Relaxed structures: Ti2VSi2

In Ti2VSi2, one Si atom in 12 was replaced by Ge or As. All runs used one cell of 30 atoms, in which the atoms and the lattice relaxed.

Ge substituting for Si in Ti2VSi2 (P4/mbm), 1 in 12, relaxed in r2SCAN (VASP):
{"group": "Amm2", "cell": {"a": 10.45, "b": 9.135, "c": 9.134}, "sites": [["Ge", "2a", 0, 0, 0.8687], ["Si", "2a", 0, 0, 0.1319], ["Si", "4c", 0.3334, 0, 0.8709], ["Si", "4c", 0.3334, 0, 0.1295], ["Si", "4d", 0, 0.1295, 0.5], ["Si", "8f", 0.3343, 0.1294, 0.4994], ["Ti", "2b", 0.5, 0, 0.3272], ["Ti", "2b", 0.5, 0, 0.6726], ["Ti", "4c", 0.167, 0, 0.3281], ["Ti", "4c", 0.1687, 0, 0.6703], ["Ti", "4e", 0.5, 0.1719, 0], ["Ti", "8f", 0.1676, 0.1732, 0.002], ["V", "4d", 0, 0.2474, 0.2488], ["V", "8f", 0.3336, 0.2497, 0.7497]]}

Ge substituting for Si in Ti2VSi2 (P4/mbm), 1 in 12, relaxed in PBEsol (VASP):
{"group": "Amm2", "cell": {"a": 10.306, "b": 9.107, "c": 9.106}, "sites": [["Ge", "2a", 0, 0, 0.8681], ["Si", "2a", 0, 0, 0.1326], ["Si", "4c", 0.3333, 0, 0.8701], ["Si", "4c", 0.3334, 0, 0.1302], ["Si", "4d", 0, 0.1302, 0.4999], ["Si", "8f", 0.3343, 0.1301, 0.4994], ["Ti", "2b", 0.5, 0, 0.3276], ["Ti", "2b", 0.5, 0, 0.6722], ["Ti", "4c", 0.1671, 0, 0.3285], ["Ti", "4c", 0.1686, 0, 0.6699], ["Ti", "4e", 0.5, 0.1715, 0], ["Ti", "8f", 0.1676, 0.1728, 0.002], ["V", "4d", 0, 0.2476, 0.2488], ["V", "8f", 0.3335, 0.2497, 0.7497]]}

As substituting for Si in Ti2VSi2 (P4/mbm), 1 in 12, relaxed in r2SCAN (VASP):
{"group": "Amm2", "cell": {"a": 10.476, "b": 9.111, "c": 9.127}, "sites": [["As", "2a", 0, 0, 0.8682], ["Si", "2a", 0, 0, 0.1353], ["Si", "4c", 0.3337, 0, 0.1296], ["Si", "4c", 0.3344, 0, 0.8707], ["Si", "4d", 0, 0.1294, 0.4991], ["Si", "8f", 0.3341, 0.1297, 0.4994], ["Ti", "2b", 0.5, 0, 0.3274], ["Ti", "2b", 0.5, 0, 0.672], ["Ti", "4c", 0.1679, 0, 0.3283], ["Ti", "4c", 0.1689, 0, 0.6703], ["Ti", "4e", 0.5, 0.1722, 0.0003], ["Ti", "8f", 0.1675, 0.1724, 0.0018], ["V", "4d", 0, 0.2484, 0.2484], ["V", "8f", 0.3336, 0.2497, 0.7497]]}

As substituting for Si in Ti2VSi2 (P4/mbm), 1 in 12, relaxed in PBEsol (VASP):
{"group": "Amm2", "cell": {"a": 10.344, "b": 9.077, "c": 9.095}, "sites": [["As", "2a", 0, 0, 0.8677], ["Si", "2a", 0, 0, 0.1359], ["Si", "4c", 0.3337, 0, 0.1303], ["Si", "4c", 0.3345, 0, 0.87], ["Si", "4d", 0, 0.1301, 0.4991], ["Si", "8f", 0.334, 0.1304, 0.4995], ["Ti", "2b", 0.5, 0, 0.3279], ["Ti", "2b", 0.5, 0, 0.6714], ["Ti", "4c", 0.168, 0, 0.3289], ["Ti", "4c", 0.1687, 0, 0.6701], ["Ti", "4e", 0.5, 0.1718, 0.0004], ["Ti", "8f", 0.1673, 0.1717, 0.0015], ["V", "4d", 0, 0.2488, 0.2485], ["V", "8f", 0.3336, 0.2497, 0.7497]]}
